Relaxed structures from a DFT study of 2H-MoS2 (P63/mmc) with Ta on 4.17% of the Mo sites (7.7×10²⁰ cm⁻³); bulk layered crystal, periodic array of neutral dopants, at the undoped r2SCAN+rVV10 lattice

They can include metastable forms, forms that only their symmetry keeps from distorting, and reference structures, such as a clean host or a free molecule. Many lattices were held, and may come from another functional.

A doped cell (23 Mo, 48 S and 1 Ta atoms), relaxed in r2SCAN+rVV10 on the undoped crystal's lattice:
72
Lattice="0 10.9923 0 -9.5196 5.4962 0 0 0 12.4361" pbc="T T T"
S -7.896 6.389 1.538
S -9.514 9.189 1.538
S -1.609 11.885 1.538
S -3.164 3.656 1.556
S -4.743 6.402 1.552
S -1.58 6.416 1.552
S -3.174 9.15 1.552
S -6.342 9.154 1.555
S -7.925 11.912 1.551
S -4.762 11.898 1.551
S -6.33 14.644 1.551
S -9.512 14.653 1.555
Mo -4.747 4.571 3.108
Mo -1.587 4.592 3.108
Ta -9.512 7.322 3.106
Mo -6.32 7.319 3.107
Mo -3.166 7.323 3.108
Mo -7.92 10.088 3.107
Mo -4.758 10.067 3.108
Mo -1.591 10.056 3.108
Mo -9.512 12.825 3.108
Mo -6.339 12.818 3.108
Mo -3.185 12.814 3.108
Mo -7.912 15.552 3.107
S -3.164 3.656 4.661
S -7.897 6.39 4.675
S -4.744 6.402 4.664
S -1.58 6.417 4.664
S -3.174 9.149 4.664
S -9.513 9.188 4.676
S -6.343 9.153 4.659
S -7.925 11.912 4.664
S -4.761 11.898 4.665
S -1.608 11.886 4.676
S -6.331 14.644 4.664
S -9.512 14.654 4.66
S -3.173 1.832 7.768
S 0 1.832 7.768
S -7.933 4.581 7.768
S -4.76 4.58 7.768
S -1.587 4.58 7.768
S -6.347 7.328 7.768
S -3.173 7.328 7.768
S 0 7.328 7.768
S -7.933 10.076 7.768
S -4.76 10.077 7.768
S -1.587 10.076 7.768
S -6.346 12.825 7.768
Mo -1.587 0.916 9.325
Mo -6.347 3.664 9.326
Mo -3.173 3.664 9.325
Mo 0 3.664 9.325
Mo -7.933 6.412 9.326
Mo -4.76 6.412 9.326
Mo -1.587 6.412 9.325
Mo -6.346 9.161 9.326
Mo -3.173 9.161 9.325
Mo 0 9.16 9.326
Mo -7.933 11.908 9.325
Mo -4.76 11.909 9.325
S -3.173 1.832 10.883
S 0 1.832 10.884
S -7.933 4.58 10.883
S -4.76 4.58 10.883
S -1.587 4.58 10.883
S -6.347 7.329 10.883
S -3.173 7.328 10.883
S 0 7.328 10.883
S -7.933 10.077 10.883
S -4.76 10.077 10.883
S -1.587 10.077 10.883
S -6.346 12.824 10.883
